Relaxed structures: CuSe2

One point defect at a time was put into CuSe2: Cu vacancy; Se-on-Cu antisite; H interstitial. The perfect cell has 24 atoms. Its lattice was held, and the atoms relaxed.

CuSe2 (Pnnm), relaxed in PBEsol (Quantum ESPRESSO):
{"group": "Pnnm", "cell": {"a": 4.964, "b": 6.097, "c": 3.717}, "sites": [["Cu", "2a", 0, 0, 0], ["Se", "4g", 0.1895, 0.6173, 0]]}

A neutral Cu vacancy in CuSe2 (Pnnm), 24-atom cell, relaxed in PBEsol (Quantum ESPRESSO):
{"group": "C2/m", "cell": {"a": 9.927, "b": 14.866, "c": 7.862, "beta": 129.15}, "sites": [["Cu", "2b", 0, 0.5, 0], ["Cu", "4g", 0, 0.2443, 0], ["Cu", "4h", 0, 0.1261, 0.5], ["Cu", "4h", 0, 0.3786, 0.5], ["Se", "4i", 0.2171, 0, 0.6186], ["Se", "4i", 0.2186, 0.5, 0.6213], ["Se", "8j", 0.096, 0.1216, 0.8784], ["Se", "8j", 0.1001, 0.3727, 0.8889], ["Se", "8j", 0.2135, 0.2516, 0.6165]]}

A neutral Se-on-Cu antisite in CuSe2 (Pnnm), 24-atom cell, relaxed in PBEsol (Quantum ESPRESSO):
{"group": "C2/m", "cell": {"a": 9.927, "b": 14.866, "c": 7.862, "beta": 129.15}, "sites": [["Cu", "2b", 0, 0.5, 0], ["Cu", "4g", 0, 0.2558, 0], ["Cu", "4h", 0, 0.1242, 0.5], ["Cu", "4h", 0, 0.3712, 0.5], ["Se", "2a", 0, 0, 0], ["Se", "4i", 0.1983, 0.5, 0.595], ["Se", "4i", 0.2137, 0, 0.6241], ["Se", "8j", 0.0955, 0.3767, 0.8794], ["Se", "8j", 0.0983, 0.1367, 0.8761], ["Se", "8j", 0.2144, 0.2493, 0.6179]]}

A neutral H interstitial in CuSe2 (Pnnm), 24-atom cell, relaxed in PBEsol (Quantum ESPRESSO):
25
Lattice="-4.9636 6.097 0 -4.9636 -6.097 0 4.9636 0 7.433" pbc="T T T"
Se -5.831 3.79 0.123
Se -3.464 -0.733 1.78
Se -6.567 0.685 1.808
Se -1.576 0.709 1.838
Cu -2.431 3.067 1.795
Se -3.473 5.368 1.796
Cu -2.533 -3.073 1.861
Se -4.255 2.253 3.306
Se -4.069 -3.792 3.684
Se -1.044 -2.276 3.734
Cu -5.011 -0.108 3.673
Cu -0.018 0.003 3.677
Se -1.007 3.718 3.715
H -3.512 2.542 4.685
Se -1.55 -5.405 5.527
Cu -2.53 -3.067 5.538
Se -3.432 -0.698 5.52
Se 1.535 -0.749 5.526
Se -1.539 0.734 5.546
Cu -2.291 3.133 5.749
Cu -0.02 -6.062 7.38
Se 0.95 -3.764 7.391
Se -0.938 -2.333 7.375
Cu -0.024 -0.01 7.378
Se 0.971 2.304 7.374
